Relaxed structures: MoGe2

A uniaxial stress strained MoGe2 along [001]. Positive strain is tensile. The atoms and the rest of the lattice relaxed, so that the only stress is the imposed one.

MoGe2 (I4/mmm), -1.6% uniaxial strain along [001], relaxed in r2SCAN (our DFT code):
{"group": "I4/mmm", "cell": {"a": 3.33, "c": 8.059}, "sites": [["Ge", "4e", 0, 0, 0.3378], ["Mo", "2a", 0, 0, 0]]}

MoGe2 (I4/mmm), -1.6% uniaxial strain along [001], relaxed in PBEsol (GPAW):
{"group": "I4/mmm", "cell": {"a": 3.308, "c": 8.059}, "sites": [["Ge", "4e", 0, 0, 0.3372], ["Mo", "2a", 0, 0, 0]]}

MoGe2 (I4/mmm), -1.6% uniaxial strain along [001], relaxed in OFR2 (VASP):
{"group": "I4/mmm", "cell": {"a": 3.32, "c": 8.053}, "sites": [["Ge", "4e", 0, 0, 0.3377], ["Mo", "2a", 0, 0, 0]]}

MoGe2 (I4/mmm), -1.6% uniaxial strain along [001], relaxed in r2SCAN+D3(BJ) (our DFT code):
{"group": "I4/mmm", "cell": {"a": 3.312, "c": 8.017}, "sites": [["Ge", "4e", 0, 0, 0.3375], ["Mo", "2a", 0, 0, 0]]}

MoGe2 (I4/mmm), -1.6% uniaxial strain along [001], relaxed in HSE06 (our DFT code):
{"group": "I4/mmm", "cell": {"a": 3.313, "c": 8.028}, "sites": [["Ge", "4e", 0, 0, 0.338], ["Mo", "2a", 0, 0, 0]]}

MoGe2 (I4/mmm), -0.8% uniaxial strain along [001], relaxed in r2SCAN (our DFT code):
{"group": "I4/mmm", "cell": {"a": 3.324, "c": 8.125}, "sites": [["Ge", "4e", 0, 0, 0.3381], ["Mo", "2a", 0, 0, 0]]}

MoGe2 (I4/mmm), -0.8% uniaxial strain along [001], relaxed in PBEsol (GPAW):
{"group": "I4/mmm", "cell": {"a": 3.302, "c": 8.124}, "sites": [["Ge", "4e", 0, 0, 0.3374], ["Mo", "2a", 0, 0, 0]]}

MoGe2 (I4/mmm), -0.8% uniaxial strain along [001], relaxed in OFR2 (VASP):
{"group": "I4/mmm", "cell": {"a": 3.315, "c": 8.118}, "sites": [["Ge", "4e", 0, 0, 0.338], ["Mo", "2a", 0, 0, 0]]}

MoGe2 (I4/mmm), -0.8% uniaxial strain along [001], relaxed in r2SCAN+D3(BJ) (our DFT code):
{"group": "I4/mmm", "cell": {"a": 3.307, "c": 8.082}, "sites": [["Ge", "4e", 0, 0, 0.3378], ["Mo", "2a", 0, 0, 0]]}

MoGe2 (I4/mmm), -0.8% uniaxial strain along [001], relaxed in HSE06 (our DFT code):
{"group": "I4/mmm", "cell": {"a": 3.308, "c": 8.093}, "sites": [["Ge", "4e", 0, 0, 0.3383], ["Mo", "2a", 0, 0, 0]]}

MoGe2 (I4/mmm), +0.8% uniaxial strain along [001], relaxed in r2SCAN (our DFT code):
{"group": "I4/mmm", "cell": {"a": 3.314, "c": 8.256}, "sites": [["Ge", "4e", 0, 0, 0.3387], ["Mo", "2a", 0, 0, 0]]}

MoGe2 (I4/mmm), +0.8% uniaxial strain along [001], relaxed in PBEsol (GPAW):
{"group": "I4/mmm", "cell": {"a": 3.291, "c": 8.255}, "sites": [["Ge", "4e", 0, 0, 0.3381], ["Mo", "2a", 0, 0, 0]]}

MoGe2 (I4/mmm), +0.8% uniaxial strain along [001], relaxed in OFR2 (VASP):
{"group": "I4/mmm", "cell": {"a": 3.304, "c": 8.249}, "sites": [["Ge", "4e", 0, 0, 0.3385], ["Mo", "2a", 0, 0, 0]]}

MoGe2 (I4/mmm), +0.8% uniaxial strain along [001], relaxed in r2SCAN+D3(BJ) (our DFT code):
{"group": "I4/mmm", "cell": {"a": 3.297, "c": 8.212}, "sites": [["Ge", "4e", 0, 0, 0.3384], ["Mo", "2a", 0, 0, 0]]}

MoGe2 (I4/mmm), +0.8% uniaxial strain along [001], relaxed in HSE06 (our DFT code):
{"group": "I4/mmm", "cell": {"a": 3.299, "c": 8.224}, "sites": [["Ge", "4e", 0, 0, 0.339], ["Mo", "2a", 0, 0, 0]]}

MoGe2 (I4/mmm), +1.6% uniaxial strain along [001], relaxed in r2SCAN (our DFT code):
{"group": "I4/mmm", "cell": {"a": 3.309, "c": 8.321}, "sites": [["Ge", "4e", 0, 0, 0.339], ["Mo", "2a", 0, 0, 0]]}

MoGe2 (I4/mmm), +1.6% uniaxial strain along [001], relaxed in PBEsol (GPAW):
{"group": "I4/mmm", "cell": {"a": 3.286, "c": 8.321}, "sites": [["Ge", "4e", 0, 0, 0.3385], ["Mo", "2a", 0, 0, 0]]}

MoGe2 (I4/mmm), +1.6% uniaxial strain along [001], relaxed in LDA (our DFT code):
{"group": "I4/mmm", "cell": {"a": 3.265, "c": 8.259}, "sites": [["Ge", "4e", 0, 0, 0.3386], ["Mo", "2a", 0, 0, 0]]}

MoGe2 (I4/mmm), +1.6% uniaxial strain along [001], relaxed in OFR2 (VASP):
{"group": "I4/mmm", "cell": {"a": 3.299, "c": 8.315}, "sites": [["Ge", "4e", 0, 0, 0.3389], ["Mo", "2a", 0, 0, 0]]}

MoGe2 (I4/mmm), +1.6% uniaxial strain along [001], relaxed in r2SCAN+D3(BJ) (our DFT code):
{"group": "I4/mmm", "cell": {"a": 3.292, "c": 8.278}, "sites": [["Ge", "4e", 0, 0, 0.3387], ["Mo", "2a", 0, 0, 0]]}

MoGe2 (I4/mmm), +1.6% uniaxial strain along [001], relaxed in HSE06 (our DFT code):
{"group": "I4/mmm", "cell": {"a": 3.294, "c": 8.289}, "sites": [["Ge", "4e", 0, 0, 0.3394], ["Mo", "2a", 0, 0, 0]]}

MoGe2 (I4/mmm), +1.6% uniaxial strain along [001], relaxed in HSEsol (our DFT code):
{"group": "I4/mmm", "cell": {"a": 3.27, "c": 8.233}, "sites": [["Ge", "4e", 0, 0, 0.3392], ["Mo", "2a", 0, 0, 0]]}

MoGe2 (I4/mmm), +1.6% uniaxial strain along [001], other dimensions held, relaxed in r2SCAN (our DFT code):
{"group": "I4/mmm", "cell": {"a": 3.319, "c": 8.321}, "sites": [["Ge", "4e", 0, 0, 0.3391], ["Mo", "2a", 0, 0, 0]]}

MoGe2 (I4/mmm), +1.6% uniaxial strain along [001], other dimensions held, relaxed in PBEsol (GPAW):
{"group": "I4/mmm", "cell": {"a": 3.297, "c": 8.321}, "sites": [["Ge", "4e", 0, 0, 0.3385], ["Mo", "2a", 0, 0, 0]]}

MoGe2 (I4/mmm), +1.6% uniaxial strain along [001], other dimensions held, relaxed in OFR2 (VASP):
{"group": "I4/mmm", "cell": {"a": 3.31, "c": 8.315}, "sites": [["Ge", "4e", 0, 0, 0.339], ["Mo", "2a", 0, 0, 0]]}

MoGe2 (I4/mmm), +1.6% uniaxial strain along [001], other dimensions held, relaxed in r2SCAN+D3(BJ) (our DFT code):
{"group": "I4/mmm", "cell": {"a": 3.302, "c": 8.278}, "sites": [["Ge", "4e", 0, 0, 0.3387], ["Mo", "2a", 0, 0, 0]]}

MoGe2 (I4/mmm), +1.6% uniaxial strain along [001], other dimensions held, relaxed in HSE06 (our DFT code):
{"group": "I4/mmm", "cell": {"a": 3.303, "c": 8.289}, "sites": [["Ge", "4e", 0, 0, 0.3394], ["Mo", "2a", 0, 0, 0]]}
